Relaxed structures: SnGeSi6

In SnGeSi6, every Si atom was replaced by C or Pb. Each began in the structure of SnGeSi6, and the atoms and the lattice relaxed within its symmetry.

SnGeSi6 (P-42m), relaxed in PBE (our DFT code):
{"group": "P-42m", "cell": {"a": 5.644, "c": 5.655}, "sites": [["Ge", "1a", 0, 0, 0], ["Si", "2f", 0, 0.5, 0.5], ["Si", "4n", 0.2413, 0.2413, 0.2653], ["Sn", "1d", 0.5, 0.5, 0]]}

SnGeSi6 (P-42m), relaxed in LDA (VASP):
{"group": "P-42m", "cell": {"a": 5.577, "c": 5.586}, "sites": [["Ge", "1a", 0, 0, 0], ["Si", "2f", 0, 0.5, 0.5], ["Si", "4n", 0.2409, 0.2409, 0.2654], ["Sn", "1d", 0.5, 0.5, 0]]}

SnGeSi6 (P-42m), relaxed in PBEsol (CP2K):
{"group": "P-42m", "cell": {"a": 5.634, "c": 5.644}, "sites": [["Ge", "1a", 0, 0, 0], ["Si", "2f", 0, 0.5, 0.5], ["Si", "4n", 0.2411, 0.2411, 0.2663], ["Sn", "1d", 0.5, 0.5, 0]]}

SnGeC6 (P-42m), relaxed in LDA (VASP):
{"group": "P-42m", "cell": {"a": 4.09, "c": 4.435}, "sites": [["C", "2f", 0, 0.5, 0.5], ["C", "4n", 0.2416, 0.2416, 0.314], ["Ge", "1a", 0, 0, 0], ["Sn", "1d", 0.5, 0.5, 0]]}

SnGeC6 (P-42m), relaxed in r2SCAN (our DFT code):
{"group": "P-42m", "cell": {"a": 4.133, "c": 4.434}, "sites": [["C", "2f", 0, 0.5, 0.5], ["C", "4n", 0.2415, 0.2415, 0.3086], ["Ge", "1a", 0, 0, 0], ["Sn", "1d", 0.5, 0.5, 0]]}

SnGeC6 (P-42m), relaxed in PBEsol (CP2K):
{"group": "P-42m", "cell": {"a": 4.137, "c": 4.452}, "sites": [["C", "2f", 0, 0.5, 0.5], ["C", "4n", 0.2418, 0.2418, 0.312], ["Ge", "1a", 0, 0, 0], ["Sn", "1d", 0.5, 0.5, 0]]}

SnGePb6 (P-42m), relaxed in LDA (VASP):
{"group": "P-42m", "cell": {"a": 6.639, "c": 6.704}, "sites": [["Ge", "1a", 0, 0, 0], ["Pb", "2f", 0, 0.5, 0.5], ["Pb", "4n", 0.2416, 0.2416, 0.2362], ["Sn", "1d", 0.5, 0.5, 0]]}

SnGePb6 (P-42m), relaxed in PBEsol (CP2K):
{"group": "P-42m", "cell": {"a": 6.76, "c": 6.824}, "sites": [["Ge", "1a", 0, 0, 0], ["Pb", "2f", 0, 0.5, 0.5], ["Pb", "4n", 0.2415, 0.2415, 0.2367], ["Sn", "1d", 0.5, 0.5, 0]]}
